Relaxed structures: Sr2NCl

In Sr2NCl, every Cl atom was replaced by F, Br or I. Each began in the structure of Sr2NCl, and the atoms and the lattice relaxed within its symmetry.

Sr2NCl (R-3m), relaxed in PBE+D3(BJ) (CP2K):
{"group": "R-3m", "cell": {"a": 3.87, "c": 21.117}, "sites": [["Cl", "3a", 0, 0, 0], ["N", "3b", 0, 0, 0.5], ["Sr", "6c", 0, 0, 0.2305]]}

Sr2NF (R-3m), relaxed in PBE+D3(BJ) (CP2K):
{"group": "R-3m", "cell": {"a": 3.763, "c": 18.514}, "sites": [["F", "3a", 0, 0, 0], ["N", "3b", 0, 0, 0.5], ["Sr", "6c", 0, 0, 0.2408]]}

Sr2NBr (R-3m), relaxed in PBE+D3(BJ) (CP2K):
{"group": "R-3m", "cell": {"a": 3.909, "c": 21.986}, "sites": [["Br", "3a", 0, 0, 0], ["N", "3b", 0, 0, 0.5], ["Sr", "6c", 0, 0, 0.2275]]}

Sr2NI (R-3m), relaxed in PBE+D3(BJ) (CP2K):
{"group": "R-3m", "cell": {"a": 3.982, "c": 23.196}, "sites": [["I", "3a", 0, 0, 0], ["N", "3b", 0, 0, 0.5], ["Sr", "6c", 0, 0, 0.2237]]}

Sr2NBr (R-3m), held on the lattice of Sr2NCl, relaxed in r2SCAN (VASP):
{"group": "R-3m", "cell": {"a": 3.893, "c": 21.116}, "sites": [["Br", "3a", 0, 0, 0], ["N", "3b", 0, 0, 0.5], ["Sr", "6c", 0, 0, 0.2284]]}

Sr2NBr (R-3m), held on the lattice of Sr2NCl, relaxed in PBE+D3(BJ) (CP2K):
{"group": "R-3m", "cell": {"a": 3.87, "c": 21.118}, "sites": [["Br", "3a", 0, 0, 0], ["N", "3b", 0, 0, 0.5], ["Sr", "6c", 0, 0, 0.2286]]}
